Relaxed structures: InVCGe

In InVCGe, every In atom was replaced by Ga, Au or Tl. Each began in the structure of InVCGe, and the atoms and the lattice relaxed within its symmetry.

AuVCGe (R3m), unstable to distortion according to a learned potential, relaxed in PBEsol (VASP):
{"group": "R3m", "cell": {"a": 3.492, "c": 18.705}, "sites": [["Au", "3a", 0, 0, 0.5216], ["C", "3a", 0, 0, 0.8719], ["Ge", "3a", 0, 0, 0.387], ["V", "3a", 0, 0, 0.9695]]}

TlVCGe (R3m), held on the lattice of InVCGe, relaxed in PBEsol (VASP):
{"group": "R3m", "cell": {"a": 3.743, "c": 18.371}, "sites": [["C", "3a", 0, 0, 0.8832], ["Ge", "3a", 0, 0, 0.3716], ["Tl", "3a", 0, 0, 0.515], ["V", "3a", 0, 0, 0.9803]]}
